Relaxed structures: ZnTiMoO6

Films of ZnTiMoO6 with (010) faces were cut to different thicknesses. Each has the bulk's composition, and bare surfaces. Indices refer to the conventional cell of the ordered crystal (Cm). The in-plane lattice was held at the bulk's, and all atoms relaxed.

The (010) surface of ZnTiMoO6 (Cm), 3.7 Å film, relaxed in LDA (VASP):
18
Lattice="9.0324 -0.0007 0 -1.7757 6.1053 0 0 0 14.8352" pbc="T T F"
O 6.519 2.231 6.229
O 0.797 4.016 6.427
O 5.774 5.695 6.373
O 1.512 0.395 6.515
O 4.075 1.18 6.59
O 3.138 4.882 6.628
Ti 6.014 0.268 6.713
Mo 1.272 5.757 6.933
Zn 3.555 3.048 7.286
Zn 7.183 6.1 7.549
Mo 6.676 2.704 7.903
Ti 0.609 3.321 8.123
O -0.491 1.83 8.207
O 7.703 4.233 8.245
O 5.141 3.447 8.32
O 6.201 0.962 8.408
O 2.146 2.643 8.462
O 1.114 5.284 8.607

The (010) surface of ZnTiMoO6 (Cm), 5.5 Å film, relaxed in LDA (VASP):
27
Lattice="9.0324 -0.0007 0 -1.7757 6.1053 0 0 0 16.6704" pbc="T T F"
O 1.904 0.165 5.403
O 3.049 4.967 6.192
O 4.096 1.313 6.365
Ti 6.076 0.317 6.545
O 6.652 2.128 6.56
Mo 1.277 5.852 6.551
O 5.783 5.59 6.684
O 0.724 4.093 6.76
Zn 3.61 3.156 6.855
O 2.511 0.136 8.335
O 5.808 0.565 8.335
O -0.415 1.665 8.335
Mo 6.662 2.618 8.335
O 2.388 2.795 8.335
Ti 0.634 3.14 8.335
O 4.993 3.336 8.335
O 7.667 4.1 8.335
Zn 6.778 5.843 8.335
Zn 3.61 3.156 9.815
O 0.724 4.093 9.911
O 5.783 5.59 9.986
Ti 6.076 0.317 10.126
O 6.652 2.128 10.111
Mo 1.277 5.852 10.12
O 4.096 1.313 10.306
O 3.049 4.967 10.479
O 1.904 0.165 11.267

The (010) surface of ZnTiMoO6 (Cm), 7.3 Å film, relaxed in LDA (VASP):
36
Lattice="9.0324 -0.0007 0 -1.7757 6.1053 0 0 0 18.5056" pbc="T T F"
O 3.967 1.191 6.343
O 6.613 2.149 6.258
O 3.139 4.894 6.341
O 0.846 3.97 6.543
Ti 6.045 0.245 6.558
O 1.402 0.307 6.621
O 5.812 5.652 6.591
Mo 1.214 5.773 6.802
Zn 3.479 3.065 7.01
Mo 6.69 2.752 7.923
O 5.082 3.422 8.125
O 7.726 4.224 8.129
Zn 6.989 6.055 8.089
O -0.43 1.873 8.218
O 5.983 0.839 8.318
Ti 0.683 3.307 8.324
O 1.339 5.528 8.547
O 2.361 2.747 8.571
O 5.989 5.799 9.935
O 6.743 2.475 9.958
Ti 6.087 0.254 10.181
O 0.579 3.892 10.187
O 3.198 4.926 10.287
O 1.453 0.369 10.381
O 4.098 1.172 10.376
Zn 3.36 3.003 10.416
Mo 1.286 5.805 10.583
Zn 8.883 0.012 11.495
Mo 6.618 2.72 11.703
O 2.183 2.6 11.915
Ti 0.641 3.298 11.948
O 5.03 3.359 11.885
O 6.25 0.917 11.962
O -0.49 1.842 12.165
O 7.596 4.244 12.163
O 1.209 5.202 12.247
